Relaxed structures: WMoS2Se2

The amount of P in WMoS2Se2 was varied, by putting it in place of one S atom (site 2 of 4) in cells of 24 and 12 atoms. In each cell the atoms and the lattice relaxed.

WMoS2Se2 (Pm), relaxed in r2SCAN+D3(BJ) (VASP):
{"group": "Pm", "cell": {"a": 5.598, "b": 3.234, "c": 12.751, "beta": 90.03}, "sites": [["Mo", "1a", 0.6713, 0, 0.7547], ["Mo", "1b", 0.8341, 0.5, 0.2453], ["S", "1a", 0.665, 0, 0.1261], ["S", "1b", 0.1662, 0.5, 0.1239], ["S", "1b", 0.1668, 0.5, 0.3653], ["S", "1b", 0.8344, 0.5, 0.8744], ["Se", "1a", 0.3338, 0, 0.6237], ["Se", "1a", 0.3349, 0, 0.8871], ["Se", "1a", 0.6655, 0, 0.3782], ["Se", "1b", 0.834, 0.5, 0.6211], ["W", "1a", 0.3307, 0, 0.2448], ["W", "1b", 0.1634, 0.5, 0.7553]]}

WMoS2Se2 (Pm), relaxed in rev-vdW-DF2 (VASP):
{"group": "Pm", "cell": {"a": 5.599, "b": 3.235, "c": 12.767, "beta": 90.03}, "sites": [["Mo", "1a", 0.6712, 0, 0.7547], ["Mo", "1b", 0.8341, 0.5, 0.2453], ["S", "1a", 0.6652, 0, 0.1251], ["S", "1b", 0.1657, 0.5, 0.1229], ["S", "1b", 0.1664, 0.5, 0.3664], ["S", "1b", 0.8342, 0.5, 0.8754], ["Se", "1a", 0.3341, 0, 0.6221], ["Se", "1a", 0.3354, 0, 0.8887], ["Se", "1a", 0.6658, 0, 0.3796], ["Se", "1b", 0.8338, 0.5, 0.6197], ["W", "1a", 0.3305, 0, 0.2448], ["W", "1b", 0.1638, 0.5, 0.7553]]}

P substituting for S (site 2 of 4) in WMoS2Se2 (Pm), 12.5% P, relaxed in r2SCAN+D3(BJ) (VASP):
24
Lattice="-5.6191 3.2455 0.0014 5.6191 3.2455 -0.0014 0.0032 -3.2455 -12.5939" pbc="T T T"
S 0.927 -1.623 -11.074
S 0.935 1.623 -11.074
S -1.878 -0.007 -11.046
S 3.741 0.007 -11.047
Mo -0.931 -1.623 -9.529
W -3.76 0.001 -9.542
W 1.859 -0.001 -9.543
Mo -0.932 1.623 -9.537
S -4.679 1.623 -8.004
S 0.937 1.623 -8.009
Se -1.881 0.002 -7.841
Se -1.881 3.244 -7.841
Se -0.929 1.623 -4.761
Se 4.704 1.623 -4.768
Se 1.874 -0.011 -4.724
Se 1.874 3.257 -4.724
Mo -1.839 3.243 -3.054
Mo 3.78 3.248 -3.056
W 0.914 1.623 -3.048
W 0.918 4.868 -3.046
P -0.935 1.623 -1.545
S -0.932 4.868 -1.544
Se -3.733 3.248 -1.385
Se 1.886 3.243 -1.387

P substituting for S (site 2 of 4) in WMoS2Se2 (Pm), 12.5% P, relaxed in rev-vdW-DF2 (VASP):
24
Lattice="-5.6192 3.2461 0.0021 5.6192 3.2461 -0.0021 0.0048 -3.2461 -12.599" pbc="T T T"
S 0.925 -1.623 -11.096
S -1.875 -0.008 -11.067
S 3.744 0.008 -11.069
S 0.934 1.623 -11.096
W 1.86 -0.001 -9.55
Mo -0.929 -1.623 -9.535
W -3.759 0.001 -9.548
Mo -0.931 1.623 -9.545
S -4.679 1.623 -7.994
S 0.937 1.623 -8
Se -1.877 0.002 -7.826
Se -1.877 3.244 -7.826
Se -0.931 1.623 -4.776
Se 4.701 1.623 -4.788
Se 1.875 -0.01 -4.748
Se 1.875 3.256 -4.748
Mo -1.841 3.246 -3.053
Mo 3.778 3.246 -3.055
W 0.918 1.623 -3.047
W 0.92 4.869 -3.045
P -0.936 1.623 -1.52
S -0.933 4.869 -1.528
Se -3.73 3.249 -1.362
Se 1.889 3.243 -1.364

P substituting for S (site 2 of 4) in WMoS2Se2 (Pm), 25% P, relaxed in r2SCAN+D3(BJ) (VASP):
12
Lattice="0 -3.2466 0 -5.6167 0 -0.0004 -0.0011 0 -12.6042" pbc="T T T"
S -4.695 -1.623 -11.094
S -1.881 0 -11.066
Mo -0.938 -1.623 -9.55
W -3.765 0 -9.563
S -4.684 -1.623 -8.027
Se -1.889 0 -7.86
Se -0.911 -1.623 -4.799
Se -3.737 0 -4.692
Mo -1.779 0 -3.053
W -4.76 -1.623 -3.04
P -0.944 -1.623 -1.478
Se -3.725 0 -1.405

P substituting for S (site 2 of 4) in WMoS2Se2 (Pm), 25% P, relaxed in rev-vdW-DF2 (VASP):
12
Lattice="0 -3.2463 0 -5.612 0 -0.002 -0.0047 0 -12.6196" pbc="T T T"
S -4.693 -1.623 -11.129
S -1.877 0 -11.099
Mo -0.938 -1.623 -9.568
W -3.763 0 -9.581
S -4.683 -1.623 -8.028
Se -1.886 0 -7.856
Se -0.916 -1.623 -4.819
Se -3.736 0 -4.719
Mo -1.785 0 -3.054
W -4.755 -1.623 -3.043
P -0.945 -1.623 -1.448
Se -3.722 0 -1.386
